Relaxed structures: GeSi3O8

One point defect at a time was put into GeSi3O8: O vacancy (site 1 of 3); O vacancy (site 3 of 3); Si vacancy (site 1 of 2). The perfect cell has 36 atoms. Its lattice was held, and the atoms relaxed.

A neutral O vacancy (site 1 of 3) in GeSi3O8 (C2/m), 36-atom cell, relaxed in PBEsol (VASP):
35
Lattice="4.2273 2.7369 4.239 -4.2599 2.7369 4.2717 -0.0163 -5.4738 4.2554" pbc="T T T"
Ge -0.004 -0.012 2.129
O 0.836 -1.426 2.968
O 0.826 1.431 2.97
O -1.368 0.047 3.471
Si 2.101 1.384 4.263
Si -2.036 1.384 4.363
O 1.291 0.006 5.02
O -3.001 2.694 4.966
O 1.283 -2.728 5.086
O -2.965 0.048 5.069
O 1.285 2.778 5.131
O -0.843 -4.046 5.521
O -0.876 -1.408 5.536
O 3.355 1.305 5.548
O -0.839 1.439 5.568
Si -0.019 -2.74 6.35
Ge -0.001 0.001 6.415
Si 4.195 -0.032 6.366
Si -0.059 2.799 6.358
O 0.803 -1.446 7.223
O -3.409 -1.292 7.231
O 0.811 1.474 7.221
O -1.391 -2.78 7.625
O 2.893 0.008 7.638
O -1.337 0.013 7.738
O -1.323 2.771 7.682
O 2.883 -2.739 7.761
Si -2.18 -1.357 8.485
Si 2.099 -1.358 8.496
Si 2.07 1.379 8.492
Si -2.111 1.367 8.563
O 1.281 0.002 9.236
O -0.967 -1.467 9.726
O -0.852 1.383 9.82
Ge 0.1 -0.185 10.769

A neutral O vacancy (site 3 of 3) in GeSi3O8 (C2/m), 36-atom cell, relaxed in PBEsol (VASP):
35
Lattice="4.2273 2.7369 4.239 -4.2599 2.7369 4.2717 -0.0163 -5.4738 4.2554" pbc="T T T"
Ge -0.446 -0.011 2.565
O 0.829 -1.433 2.953
O 0.811 1.405 2.992
Si 2.116 1.353 4.227
Si -2.211 1.502 4.331
O -2.844 0.017 5.022
O 1.289 -0.016 4.989
O -2.965 2.8 5.025
O 1.318 -2.741 5.095
O 1.319 2.73 5.098
O -0.841 -1.43 5.491
O 3.382 1.302 5.521
O -0.837 1.419 5.503
O -0.882 -4.062 5.563
Si 0.007 -2.782 6.364
Ge -0.009 -0.018 6.378
Si 4.21 0.024 6.361
Si -0.007 2.742 6.366
O 0.828 -1.445 7.208
O -3.406 -1.281 7.191
O 0.865 1.439 7.196
O 0.873 4.036 7.206
O -1.326 -2.723 7.644
O 2.905 -0.022 7.649
O -1.318 2.728 7.649
O 2.913 -2.749 7.716
O -1.323 0 7.739
Si -2.164 -1.374 8.531
Si 2.109 -1.392 8.513
Si 2.088 1.326 8.509
Si -2.151 1.364 8.487
O 1.267 -0.006 9.25
O -0.846 -1.425 9.793
O -0.854 1.446 9.769
Ge -0.032 0.013 10.634

A neutral Si vacancy (site 1 of 2) in GeSi3O8 (C2/m), 36-atom cell, spin-polarized, relaxed in PBEsol (VASP):
{"group": "P-1", "cell": {"a": 6.583, "b": 6.625, "c": 6.933, "alpha": 85.92, "beta": 86.25, "gamma": 79.98}, "sites": [["Ge", "1a", 0, 0, 0], ["Ge", "2i", 0.341, 0.3452, 0.3185], ["O", "2i", 0.0456, 0.7416, 0.8908], ["O", "2i", 0.0768, 0.8807, 0.2412], ["O", "2i", 0.0821, 0.2833, 0.4407], ["O", "2i", 0.1158, 0.4208, 0.7643], ["O", "2i", 0.2172, 0.9169, 0.5618], ["O", "2i", 0.2379, 0.4605, 0.0948], ["O", "2i", 0.2526, 0.055, 0.8896], ["O", "2i", 0.2833, 0.599, 0.434], ["O", "2i", 0.3798, 0.082, 0.226], ["O", "2i", 0.4008, 0.621, 0.7602], ["O", "2i", 0.4131, 0.2133, 0.5714], ["O", "2i", 0.4417, 0.7687, 0.1055], ["Si", "1c", 0, 0.5, 0], ["Si", "1d", 0.5, 0, 0], ["Si", "2i", 0.1641, 0.6686, 0.6632], ["Si", "2i", 0.1689, 0.1694, 0.6628], ["Si", "2i", 0.3349, 0.8382, 0.3311]]}
